Relaxed structures: TaNb5As3P3

One point defect at a time was put into TaNb5As3P3: P vacancy (site 1 of 3); Nb vacancy (site 2 of 5). The perfect cell has 48 atoms. Its lattice was held, and the atoms relaxed.

TaNb5As3P3 (Imm2), relaxed in r2SCAN:
{"group": "Imm2", "cell": {"a": 3.375, "b": 3.413, "c": 34.869}, "sites": [["As", "2a", 0, 0, 0.0274], ["As", "2a", 0, 0, 0.3611], ["As", "2a", 0, 0, 0.6943], ["Nb", "2a", 0, 0, 0.1651], ["Nb", "2a", 0, 0, 0.8319], ["Nb", "2b", 0, 0.5, 0.0845], ["Nb", "2b", 0, 0.5, 0.4182], ["Nb", "2b", 0, 0.5, 0.7514], ["P", "2b", 0, 0.5, 0.2776], ["P", "2b", 0, 0.5, 0.6108], ["P", "2b", 0, 0.5, 0.9444], ["Ta", "2a", 0, 0, 0.4983]]}

TaNb5As3P3 (Imm2), relaxed in PBEsol:
{"group": "Imm2", "cell": {"a": 3.355, "b": 3.397, "c": 34.395}, "sites": [["As", "2a", 0, 0, 0.0275], ["As", "2a", 0, 0, 0.3609], ["As", "2a", 0, 0, 0.6942], ["Nb", "2a", 0, 0, 0.1652], ["Nb", "2a", 0, 0, 0.832], ["Nb", "2b", 0, 0.5, 0.0847], ["Nb", "2b", 0, 0.5, 0.4182], ["Nb", "2b", 0, 0.5, 0.7515], ["P", "2b", 0, 0.5, 0.2774], ["P", "2b", 0, 0.5, 0.6107], ["P", "2b", 0, 0.5, 0.9441], ["Ta", "2a", 0, 0, 0.4984]]}

A neutral P vacancy (site 1 of 3) in TaNb5As3P3 (Imm2), 48-atom cell, relaxed in r2SCAN:
47
Lattice="-6.8265 0 0 3.4132 -6.7508 0 1.7066 -1.6877 17.4346" pbc="T T T"
Ta -1.707 -5.063 0.045
Ta 1.707 -5.063 0.045
Ta -5.127 -1.688 0.049
Ta -1.699 -1.688 0.05
P 1.708 -6.751 1.925
P -1.708 -6.75 1.925
P -1.705 -3.376 1.925
P 1.705 -3.376 1.925
Nb -3.413 -5.064 2.841
Nb 0 -5.063 2.84
Nb -3.413 -1.687 2.839
Nb 0 -1.687 2.841
As -1.707 -5.064 4.838
As 1.707 -5.064 4.84
As -5.119 -1.687 4.84
As -1.707 -1.687 4.838
Nb 0 -6.75 5.863
Nb 3.413 -6.751 5.863
Nb -3.412 -3.376 5.859
Nb -0.002 -3.375 5.859
P -3.411 -5.055 7.758
P -0.003 -5.055 7.758
P -3.41 -1.696 7.758
P -0.003 -1.696 7.759
Nb 1.707 -6.753 8.663
Nb -1.707 -6.748 8.662
Nb -1.707 -3.375 8.687
Nb 1.707 -3.376 8.69
As 0 -6.751 10.659
As 3.413 -6.751 10.659
As -3.445 -3.375 10.721
As 0.032 -3.376 10.721
Nb -1.707 -5.071 11.693
Nb 1.707 -5.093 11.705
Nb -5.12 -1.658 11.706
Nb -1.707 -1.68 11.693
P -1.707 -6.773 13.593
P 1.707 -6.728 13.593
P -1.706 -3.375 13.592
Nb -3.382 -5.096 14.475
Nb -0.031 -5.096 14.475
Nb -3.382 -1.654 14.475
Nb -0.031 -1.654 14.475
As 1.707 -5.051 16.428
As -5.12 -1.699 16.428
As -1.707 -5.068 16.465
As -1.707 -1.682 16.466

A neutral P vacancy (site 1 of 3) in TaNb5As3P3 (Imm2), 48-atom cell, relaxed in PBEsol:
47
Lattice="-6.7932 0 0 3.3966 -6.7101 0 1.6983 -1.6775 17.1973" pbc="T T T"
Ta -1.698 -5.032 0.039
Ta 1.698 -5.032 0.039
Ta -5.099 -1.678 0.045
Ta -1.694 -1.678 0.045
P -1.699 -6.709 1.909
P 1.699 -6.71 1.909
P -1.697 -3.356 1.909
P 1.697 -3.356 1.909
Nb -3.397 -5.033 2.804
Nb 0 -5.032 2.804
Nb -3.397 -1.677 2.802
Nb 0 -1.677 2.804
As -1.698 -5.033 4.778
As 1.698 -5.033 4.78
As -5.094 -1.677 4.78
As -1.699 -1.677 4.778
Nb 0 -6.71 5.783
Nb 3.397 -6.71 5.783
Nb -3.395 -3.355 5.779
Nb -0.002 -3.355 5.779
P -3.394 -5.026 7.659
P -0.003 -5.025 7.659
P -3.393 -1.685 7.659
P -0.003 -1.685 7.66
Nb -1.698 -6.709 8.543
Nb 1.698 -6.711 8.543
Nb -1.698 -3.355 8.567
Nb 1.698 -3.355 8.566
As 0 -6.71 10.52
As 3.397 -6.71 10.52
As -3.426 -3.355 10.574
As 0.03 -3.355 10.574
Nb 1.698 -5.057 11.548
Nb -1.698 -5.04 11.524
Nb -5.095 -1.654 11.549
Nb -1.698 -1.671 11.524
P -1.698 -6.722 13.412
P 1.698 -6.698 13.412
P -1.698 -3.355 13.406
Nb -3.377 -5.058 14.266
Nb -0.02 -5.058 14.266
Nb -3.377 -1.652 14.266
Nb -0.02 -1.652 14.266
As -1.698 -5.037 16.23
As 1.698 -5.022 16.205
As -5.095 -1.688 16.205
As -1.698 -1.673 16.23

A neutral Nb vacancy (site 2 of 5) in TaNb5As3P3 (Imm2), 48-atom cell, relaxed in r2SCAN:
47
Lattice="-6.8265 0 0 3.4132 -6.7508 0 1.7066 -1.6877 17.4346" pbc="T T T"
Ta -1.706 -5.038 0.09
Ta 1.707 -5.023 0.058
Ta -5.12 -1.728 0.058
Ta -1.706 -1.713 0.09
P -1.707 -6.761 1.93
P 1.707 -6.74 1.929
P -1.707 -3.375 1.957
P 1.707 -3.376 1.952
Nb -3.412 -5.069 2.857
Nb -0.002 -5.069 2.856
Nb -3.412 -1.682 2.857
Nb -0.001 -1.682 2.857
As -1.707 -5.063 4.849
As 1.707 -5.064 4.849
As -5.12 -1.687 4.849
As -1.707 -1.687 4.849
Nb 0 -6.751 5.863
Nb 3.413 -6.75 5.864
Nb -3.414 -3.376 5.863
Nb 0.001 -3.375 5.861
P -3.413 -5.063 7.759
P 0 -5.063 7.758
P -3.413 -1.687 7.759
P 0 -1.689 7.759
Nb -1.702 -6.75 8.672
Nb 1.701 -6.749 8.671
Nb -1.702 -3.377 8.672
Nb 1.701 -3.377 8.671
As 3.413 -6.756 10.642
As -3.413 -3.37 10.642
As 0 -6.727 10.68
As 0 -3.399 10.68
Nb -1.759 -5.063 11.705
Nb 1.759 -5.063 11.705
Nb -5.12 -1.687 11.68
Nb -1.707 -1.688 11.68
P -1.718 -6.779 13.572
P 1.719 -6.779 13.572
P -1.718 -3.348 13.572
P 1.719 -3.347 13.572
Nb -3.413 -5.063 14.47
Nb -3.413 -1.701 14.458
Nb 0 -1.674 14.458
As -1.686 -5.063 16.388
As 1.685 -5.063 16.388
As -5.12 -1.688 16.489
As -1.706 -1.688 16.489

A neutral Nb vacancy (site 2 of 5) in TaNb5As3P3 (Imm2), 48-atom cell, relaxed in PBEsol:
47
Lattice="-6.7932 0 0 3.3966 -6.7101 0 1.6983 -1.6775 17.1973" pbc="T T T"
Ta 1.698 -4.986 0.039
Ta -5.095 -1.724 0.038
Ta -1.698 -5.01 0.074
Ta -1.698 -1.7 0.074
P -1.698 -6.723 1.905
P 1.698 -6.698 1.904
P -1.698 -3.355 1.934
P 1.698 -3.355 1.927
Nb -3.395 -5.038 2.815
Nb -0.001 -5.038 2.815
Nb -3.396 -1.672 2.815
Nb -0.001 -1.672 2.815
As -1.699 -5.033 4.786
As 1.699 -5.034 4.786
As -5.095 -1.676 4.786
As -1.698 -1.677 4.786
Nb 0 -6.71 5.782
Nb 3.397 -6.709 5.783
Nb -3.397 -3.356 5.781
Nb 0.001 -3.355 5.781
P -3.397 -5.032 7.661
P 0 -5.032 7.661
P -3.397 -1.677 7.661
P 0 -1.678 7.661
Nb -1.695 -6.709 8.553
Nb 1.695 -6.709 8.553
Nb -1.695 -3.356 8.553
Nb 1.695 -3.356 8.553
As 0 -6.692 10.536
As 3.396 -6.71 10.513
As -3.397 -3.355 10.513
As 0 -3.373 10.536
Nb -1.733 -5.033 11.544
Nb 1.732 -5.033 11.544
Nb -5.095 -1.677 11.525
Nb -1.698 -1.677 11.525
P -1.686 -6.724 13.405
P 1.687 -6.724 13.405
P -1.686 -3.342 13.405
P 1.687 -3.342 13.405
Nb -3.396 -5.033 14.264
Nb -3.396 -1.709 14.264
Nb 0 -1.646 14.264
As -1.657 -5.033 16.128
As 1.657 -5.033 16.128
As -5.095 -1.677 16.264
As -1.698 -1.677 16.264
